Relaxed structures: Rb3KNa2Li2Te4

In Rb3KNa2Li2Te4, every K atom was replaced by Ag, Cs or Tl. Each began in the structure of Rb3KNa2Li2Te4, and the atoms and the lattice relaxed within its symmetry.

Rb3AgNa2Li2Te4 (Fmm2), unstable to distortion according to a learned potential, relaxed in PBEsol (VASP):
{"group": "Fmm2", "cell": {"a": 9.653, "b": 10.132, "c": 15.824}, "sites": [["Ag", "4a", 0, 0, 0.4338], ["Li", "8c", 0, 0.1991, 0.2707], ["Na", "8d", 0.2266, 0, 0.7434], ["Rb", "4a", 0, 0, 0.9294], ["Rb", "8b", 0.25, 0.25, 0.0744], ["Te", "4a", 0, 0, 0.1522], ["Te", "4a", 0, 0, 0.6048], ["Te", "8b", 0.25, 0.25, 0.3514]]}

Rb3AgNa2Li2Te4 (Fmm2), unstable to distortion according to a learned potential, relaxed in r2SCAN (VASP):
{"group": "Fmm2", "cell": {"a": 9.829, "b": 10.313, "c": 15.891}, "sites": [["Ag", "4a", 0, 0, 0.4401], ["Li", "8c", 0, 0.2023, 0.2687], ["Na", "8d", 0.2322, 0, 0.7439], ["Rb", "4a", 0, 0, 0.9265], ["Rb", "8b", 0.25, 0.25, 0.0744], ["Te", "4a", 0, 0, 0.1518], ["Te", "4a", 0, 0, 0.6111], ["Te", "8b", 0.25, 0.25, 0.3483]]}

CsRb3Na2Li2Te4 (Fmm2), relaxed in PBEsol (VASP):
{"group": "Fmm2", "cell": {"a": 10.121, "b": 10.133, "c": 16.317}, "sites": [["Cs", "4a", 0, 0, 0.4246], ["Li", "8c", 0, 0.249, 0.7499], ["Na", "8d", 0.2461, 0, 0.2497], ["Rb", "4a", 0, 0, 0.916], ["Rb", "8b", 0.25, 0.25, 0.081], ["Te", "4a", 0, 0, 0.1448], ["Te", "4a", 0, 0, 0.6536], ["Te", "8b", 0.25, 0.25, 0.3498]]}

CsRb3Na2Li2Te4 (Fmm2), relaxed in r2SCAN (VASP):
{"group": "Fmm2", "cell": {"a": 10.256, "b": 10.27, "c": 16.441}, "sites": [["Cs", "4a", 0, 0, 0.4251], ["Li", "8c", 0, 0.2492, 0.7499], ["Na", "8d", 0.246, 0, 0.2498], ["Rb", "4a", 0, 0, 0.9152], ["Rb", "8b", 0.25, 0.25, 0.0813], ["Te", "4a", 0, 0, 0.1459], ["Te", "4a", 0, 0, 0.6557], ["Te", "8b", 0.25, 0.25, 0.3481]]}

Rb3TlNa2Li2Te4 (Fmm2), relaxed in PBEsol (VASP):
{"group": "Fmm2", "cell": {"a": 9.936, "b": 9.959, "c": 15.997}, "sites": [["Li", "8c", 0, 0.2442, 0.2521], ["Na", "8d", 0.2463, 0, 0.7508], ["Rb", "4a", 0, 0, 0.9246], ["Rb", "8b", 0.25, 0.25, 0.078], ["Te", "4a", 0, 0, 0.1511], ["Te", "4a", 0, 0, 0.6404], ["Te", "8b", 0.25, 0.25, 0.3548], ["Tl", "4a", 0, 0, 0.4125]]}

Rb3TlNa2Li2Te4 (Fmm2), relaxed in r2SCAN (VASP):
{"group": "Fmm2", "cell": {"a": 10.066, "b": 10.099, "c": 16.139}, "sites": [["Li", "8c", 0, 0.2433, 0.2523], ["Na", "8d", 0.2477, 0, 0.7505], ["Rb", "4a", 0, 0, 0.923], ["Rb", "8b", 0.25, 0.25, 0.0779], ["Te", "4a", 0, 0, 0.1513], ["Te", "4a", 0, 0, 0.6434], ["Te", "8b", 0.25, 0.25, 0.3528], ["Tl", "4a", 0, 0, 0.4151]]}
